Relaxed structures: AuCuSnBi

In AuCuSnBi, one Sn atom in 9 was replaced by Ga, In or Sb. All runs used one cell of 36 atoms, in which the atoms and the lattice relaxed.

AuCuSnBi (P3m1), relaxed in SCAN (VASP):
{"group": "P3m1", "cell": {"a": 4.368, "c": 5.245}, "sites": [["Au", "1a", 0, 0, 0.9879], ["Bi", "1c", "2/3", "1/3", 0.2727], ["Cu", "1a", 0, 0, 0.4993], ["Sn", "1b", "1/3", "2/3", 0.7401]]}

Ga substituting for Sn in AuCuSnBi (P3m1), 1 in 9, relaxed in PBE (VASP):
{"group": "R3m", "cell": {"a": 13.28, "c": 16.098}, "sites": [["Au", "9b", 0.2131, 0.1065, 0.4395], ["Au", "9b", 0.2214, 0.1107, 0.775], ["Au", "9b", 0.2222, 0.1111, 0.1079], ["Bi", "9b", 0.1087, 0.5544, 0.8688], ["Bi", "9b", 0.1092, 0.5546, 0.5371], ["Bi", "9b", 0.1109, 0.5555, 0.2031], ["Cu", "9b", 0.2146, 0.1073, 0.2782], ["Cu", "9b", 0.2217, 0.1109, 0.6113], ["Cu", "9b", 0.2219, 0.1109, 0.9451], ["Ga", "3a", 0, 0, 0.3548], ["Sn", "3a", 0, 0, 0.0222], ["Sn", "3a", 0, 0, 0.6898], ["Sn", "18c", 0, 0.3311, 0.3559]]}

In substituting for Sn in AuCuSnBi (P3m1), 1 in 9, relaxed in PBE (VASP):
{"group": "R3m", "cell": {"a": 13.329, "c": 16.088}, "sites": [["Au", "9b", 0.2217, 0.1109, 0.4411], ["Au", "9b", 0.2218, 0.1109, 0.1076], ["Au", "9b", 0.2218, 0.4437, 0.4414], ["Bi", "9b", 0.1107, 0.2215, 0.5366], ["Bi", "9b", 0.1109, 0.2219, 0.2021], ["Bi", "9b", 0.1109, 0.2219, 0.87], ["Cu", "9b", 0.2217, 0.4434, 0.6113], ["Cu", "9b", 0.2219, 0.4438, 0.9445], ["Cu", "9b", 0.2219, 0.4439, 0.2783], ["In", "3a", 0, 0, 0.0217], ["Sn", "3a", 0, 0, 0.3547], ["Sn", "3a", 0, 0, 0.6898], ["Sn", "18c", 0.0002, 0.3329, 0.0225]]}

Sb substituting for Sn in AuCuSnBi (P3m1), 1 in 9, relaxed in PBE (VASP):
{"group": "R3m", "cell": {"a": 13.344, "c": 16.074}, "sites": [["Au", "9b", 0.2219, 0.111, 0.4415], ["Au", "9b", 0.2221, 0.4442, 0.7748], ["Au", "9b", 0.2222, 0.4444, 0.4409], ["Bi", "9b", 0.1095, 0.5548, 0.8688], ["Bi", "9b", 0.11, 0.555, 0.2037], ["Bi", "9b", 0.1111, 0.5555, 0.5368], ["Cu", "9b", 0.2199, 0.11, 0.2784], ["Cu", "9b", 0.2215, 0.1108, 0.6113], ["Cu", "9b", 0.2221, 0.1111, 0.9447], ["Sb", "3a", 0, 0, 0.352], ["Sn", "3a", 0, 0, 0.0225], ["Sn", "3a", 0, 0, 0.6902], ["Sn", "18c", 0.0008, 0.3337, 0.6889]]}

Sb substituting for Sn in AuCuSnBi (P3m1), 1 in 9, relaxed in SCAN (VASP):
{"group": "R3m", "cell": {"a": 13.105, "c": 15.77}, "sites": [["Au", "9b", 0.2215, 0.443, 0.1077], ["Au", "9b", 0.2221, 0.111, 0.7732], ["Au", "9b", 0.2221, 0.1111, 0.1075], ["Bi", "9b", 0.1093, 0.5546, 0.2026], ["Bi", "9b", 0.1108, 0.5554, 0.8686], ["Bi", "9b", 0.111, 0.5555, 0.5351], ["Cu", "9b", 0.2208, 0.1104, 0.6105], ["Cu", "9b", 0.2208, 0.1104, 0.2787], ["Cu", "9b", 0.2212, 0.1106, 0.9444], ["Sb", "3a", 0, 0, 0.355], ["Sn", "3a", 0, 0, 0.0247], ["Sn", "3a", 0, 0, 0.6918], ["Sn", "18c", 0.001, 0.3335, 0.6907]]}
